Relaxed structures: SnS

In SnS, one Sn atom in 16 was replaced by Co or Cd. All runs used one cell of 32 atoms, in which the atoms and the lattice relaxed.

SnS (Pnma), relaxed in HSE06:
{"group": "Pnma", "cell": {"a": 11.38, "b": 3.962, "c": 4.497}, "sites": [["S", "4c", 0.1525, 0.25, 0.5136], ["Sn", "4c", 0.1217, 0.75, 0.1323]]}

Co substituting for Sn in SnS (Pnma), 1 in 16, spin-polarized, relaxed in HSE06:
32
Lattice="-0.0131 0 -9.0513 -0.0065 -7.8791 -4.5256 -11.3801 0 -0.0185" pbc="T T T"
Co -9.423 -6.894 -12.475
Sn -4.325 -6.894 -11.928
S -1.755 -6.894 -11.409
S -9.674 -4.953 -11.299
Sn -7.091 -4.895 -10.696
Sn -1.408 -4.933 -9.689
S -3.985 -4.923 -9.145
S -3.98 -0.987 -9.134
S -7.456 -6.894 -9.004
S -7.471 -2.939 -8.998
Sn -10.033 -6.894 -8.453
Sn -10.047 -2.926 -8.477
Sn -4.345 -6.894 -7.427
Sn -4.322 -2.958 -7.417
S -1.78 -6.894 -6.893
S -1.754 -2.966 -6.867
S -9.689 -4.912 -6.75
S -9.668 -0.956 -6.773
Sn -7.13 -4.911 -6.231
Sn -7.085 -1.015 -6.17
Sn -1.411 -4.936 -5.153
Sn -1.401 -0.977 -5.163
S -3.973 -4.922 -4.608
S -3.978 -0.987 -4.619
S -7.432 -6.894 -4.536
S -7.464 -2.971 -4.472
Sn -10.04 -2.983 -3.952
Sn -4.316 -2.952 -2.891
S -1.747 -2.943 -2.341
S -9.683 -0.998 -2.225
Sn -7.124 -0.998 -1.706
Sn -1.405 -0.974 -0.627

Co substituting for Sn in SnS (Pnma), 1 in 16, spin-polarized, relaxed in PBEsol:
32
Lattice="-0.03 0 -8.5233 -0.015 -7.8946 -4.2616 -11.053 0 -0.0386" pbc="T T T"
Co -9.277 -6.908 -11.783
Sn -4.233 -6.908 -11.143
S -1.622 -6.908 -10.832
S -9.49 -5.019 -10.654
Sn -6.888 -4.935 -10.193
Sn -1.321 -4.934 -9.058
Sn -1.329 -0.975 -9.016
S -3.939 -4.937 -8.672
S -3.952 -0.983 -8.662
S -7.181 -6.908 -8.435
S -7.205 -2.965 -8.442
Sn -9.814 -2.932 -8.08
Sn -9.795 -6.908 -8.046
Sn -4.252 -6.908 -6.898
Sn -4.255 -2.963 -6.907
S -1.645 -6.908 -6.533
S -1.652 -2.973 -6.531
S -9.475 -0.902 -6.393
S -9.49 -4.914 -6.322
Sn -6.903 -4.925 -5.942
Sn -6.873 -0.985 -5.931
Sn -1.314 -4.946 -4.754
Sn -1.306 -0.987 -4.797
S -3.937 -4.938 -4.401
S -3.924 -0.984 -4.41
S -7.295 -6.908 -4.213
S -7.19 -2.956 -4.18
Sn -9.799 -2.989 -3.818
Sn -4.24 -2.958 -2.646
S -1.637 -2.948 -2.269
S -9.475 -1.007 -2.06
Sn -6.888 -0.996 -1.68

Co substituting for Sn in SnS (Pnma), 1 in 16, spin-polarized, relaxed in r2SCAN:
32
Lattice="-0.0169 0 -9.1824 -0.0085 -7.8582 -4.5912 -11.3354 0 -0.0237" pbc="T T T"
Co -9.39 -6.876 -12.626
Sn -4.311 -6.876 -12.107
S -1.741 -6.876 -11.562
S -9.647 -4.955 -11.487
Sn -7.068 -4.886 -10.846
Sn -1.388 -4.917 -9.843
S -3.97 -4.908 -9.267
S -3.959 -0.982 -9.248
S -7.425 -6.876 -9.147
S -7.447 -2.928 -9.144
Sn -10.007 -6.876 -8.576
Sn -10.027 -2.909 -8.599
Sn -4.335 -6.876 -7.549
Sn -4.311 -2.95 -7.535
S -1.764 -6.876 -6.987
S -1.738 -2.964 -6.95
S -9.668 -4.893 -6.875
S -9.638 -0.938 -6.896
Sn -7.112 -4.9 -6.307
Sn -7.059 -1.008 -6.255
Sn -1.38 -0.977 -5.252
Sn -1.38 -4.933 -5.239
S -3.951 -4.912 -4.657
S -3.961 -0.985 -4.676
S -7.474 -6.876 -4.616
S -7.438 -2.965 -4.552
Sn -10.018 -2.984 -4.008
Sn -4.302 -2.944 -2.944
S -1.73 -2.929 -2.359
S -9.659 -1.001 -2.284
Sn -7.104 -0.994 -1.716
Sn -1.371 -0.96 -0.648

Co substituting for Sn in SnS (Pnma), 1 in 16, spin-polarized, relaxed in r2SCAN+rVV10:
32
Lattice="-0.0147 0 -8.9441 -0.0073 -7.8605 -4.4721 -11.1542 0 -0.0206" pbc="T T T"
Co -9.304 -6.878 -12.342
Sn -4.263 -6.878 -11.757
S -1.679 -6.878 -11.285
S -9.522 -4.959 -11.189
Sn -6.928 -4.894 -10.606
Sn -1.333 -4.918 -9.559
S -3.927 -4.912 -9.039
S -3.921 -0.983 -9.02
S -7.28 -6.878 -8.9
S -7.298 -2.939 -8.895
Sn -9.871 -6.878 -8.373
Sn -9.888 -2.92 -8.406
Sn -4.289 -6.878 -7.317
Sn -4.269 -2.953 -7.306
S -1.705 -6.878 -6.808
S -1.687 -2.969 -6.78
S -9.528 -4.899 -6.671
S -9.515 -0.937 -6.717
Sn -6.961 -4.902 -6.168
Sn -6.921 -1.001 -6.134
Sn -1.327 -4.936 -5.059
Sn -1.325 -0.977 -5.087
S -3.92 -0.983 -4.567
S -7.337 -6.878 -4.477
S -3.913 -4.913 -4.548
S -7.291 -2.956 -4.423
Sn -9.881 -2.976 -3.934
Sn -4.261 -2.942 -2.834
S -1.679 -2.926 -2.308
S -9.521 -0.997 -2.199
Sn -6.953 -0.994 -1.696
Sn -1.32 -0.96 -0.587

Cd substituting for Sn in SnS (Pnma), 1 in 16, relaxed in HSE06:
32
Lattice="0.0207 0 -9.0867 0.0103 -7.9188 -4.5434 -11.3574 0 0.0277" pbc="T T T"
Cd -9.489 -6.929 -12.546
Sn -4.287 -6.929 -11.991
S -1.711 -6.929 -11.425
S -9.656 -4.838 -11.213
Sn -7.048 -4.891 -10.686
Sn -1.375 -4.956 -9.712
S -3.956 -4.947 -9.163
S -3.924 -0.995 -9.16
S -7.416 -6.929 -9.02
S -7.408 -2.932 -9.002
Sn -9.981 -6.929 -8.45
Sn -9.995 -2.985 -8.455
Sn -4.314 -6.929 -7.455
Sn -4.289 -2.972 -7.442
S -1.754 -6.929 -6.908
S -1.723 -2.987 -6.871
S -9.624 -4.969 -6.745
S -9.666 -1.101 -6.67
Sn -7.051 -4.932 -6.258
Sn -7.059 -1.048 -6.143
Sn -1.384 -4.963 -5.173
Sn -1.385 -0.984 -5.168
S -7.282 -6.929 -4.605
S -3.935 -4.944 -4.617
S -3.966 -0.992 -4.62
S -7.418 -3.007 -4.459
Sn -10.005 -2.955 -3.911
Sn -4.299 -2.968 -2.899
S -1.733 -2.953 -2.327
S -9.634 -0.97 -2.201
Sn -7.062 -1.008 -1.714
Sn -1.394 -0.976 -0.629

Cd substituting for Sn in SnS (Pnma), 1 in 16, relaxed in PBEsol (doubtful: it relaxed to a cell whose proportions differ from the given one's by over 8%):
32
Lattice="0.0011 0 -8.3372 0.0006 -7.9556 -4.1686 -11.2518 0 0.0012" pbc="T T T"
Sn -4.294 -6.961 -10.844
S -1.657 -6.961 -10.565
S -9.64 -5.016 -10.398
Sn -7.03 -4.966 -10.022
Sn -1.349 -4.985 -8.777
Sn -1.38 -1.003 -8.728
S -3.958 -4.969 -8.443
S -3.975 -1.007 -8.447
S -7.333 -6.961 -8.238
S -7.346 -3.005 -8.241
Sn -9.937 -6.961 -7.882
Sn -9.944 -2.973 -7.88
Sn -4.275 -6.961 -6.677
Sn -4.286 -2.986 -6.662
S -1.677 -2.987 -6.352
S -1.681 -6.961 -6.332
S -9.64 -0.951 -6.23
S -9.6 -5.066 -6.018
Sn -6.957 -4.963 -5.86
Sn -7.03 -1.001 -5.854
Sn -1.381 -4.964 -4.56
Sn -1.35 -0.982 -4.608
S -3.976 -4.96 -4.279
S -3.958 -0.998 -4.274
S -7.007 -6.961 -4.123
S -7.346 -2.962 -4.073
Cd -9.526 -6.961 -3.776
Sn -9.945 -2.994 -3.712
Sn -4.287 -2.981 -2.494
S -1.678 -2.98 -2.183
S -9.601 -0.9 -1.849
Sn -6.958 -1.004 -1.692

Cd substituting for Sn in SnS (Pnma), 1 in 16, relaxed in r2SCAN:
32
Lattice="0.0248 0 -9.1875 0.0124 -7.9083 -4.5937 -11.3204 0 0.0333" pbc="T T T"
Cd -9.527 -6.92 -12.712
Sn -4.256 -6.92 -12.119
S -1.676 -6.92 -11.538
S -9.633 -4.832 -11.353
Sn -7.026 -4.894 -10.809
Sn -1.346 -4.945 -9.822
S -3.934 -4.94 -9.254
S -3.895 -0.993 -9.238
S -7.386 -6.92 -9.136
S -7.378 -2.936 -9.113
Sn -9.953 -6.92 -8.536
Sn -9.968 -2.98 -8.542
Sn -4.304 -6.92 -7.55
Sn -4.272 -2.97 -7.528
S -1.738 -6.92 -6.97
S -1.701 -2.991 -6.924
S -9.596 -4.965 -6.826
S -9.646 -1.099 -6.759
Sn -7.023 -4.927 -6.3
Sn -7.038 -1.037 -6.216
Sn -1.352 -4.968 -5.232
Sn -1.358 -0.987 -5.228
S -3.946 -0.991 -4.66
S -7.295 -6.92 -4.647
S -3.907 -4.938 -4.644
S -7.391 -2.995 -4.519
Sn -9.981 -2.951 -3.948
Sn -4.284 -2.961 -2.934
S -1.713 -2.94 -2.33
S -9.608 -0.966 -2.232
Sn -7.035 -1.005 -1.707
Sn -1.364 -0.963 -0.638

Cd substituting for Sn in SnS (Pnma), 1 in 16, relaxed in r2SCAN+rVV10:
32
Lattice="0.0195 0 -8.9096 0.0098 -7.9025 -4.4548 -11.1776 0 0.0261" pbc="T T T"
Cd -9.537 -6.915 -12.485
Sn -4.236 -6.915 -11.708
S -1.634 -6.915 -11.212
S -9.534 -4.861 -11.031
Sn -6.926 -4.909 -10.551
Sn -1.305 -4.943 -9.486
S -3.903 -4.939 -8.989
S -3.873 -0.995 -8.971
S -7.272 -6.915 -8.852
S -7.268 -2.954 -8.835
Sn -9.848 -6.915 -8.31
Sn -9.863 -2.984 -8.311
Sn -4.272 -6.915 -7.281
Sn -4.248 -2.972 -7.257
S -1.692 -6.915 -6.765
S -1.662 -2.99 -6.728
S -9.494 -4.974 -6.578
S -9.544 -1.066 -6.576
Sn -6.904 -4.93 -6.134
Sn -6.936 -1.017 -6.096
Sn -1.315 -4.961 -5.026
Sn -1.315 -0.984 -5.032
S -7.175 -6.915 -4.466
S -3.883 -4.932 -4.516
S -3.913 -0.988 -4.534
S -7.278 -2.973 -4.38
Sn -9.873 -2.943 -3.856
Sn -4.258 -2.955 -2.802
S -1.672 -2.937 -2.273
S -9.503 -0.953 -2.123
Sn -6.914 -0.996 -1.679
Sn -1.325 -0.966 -0.571
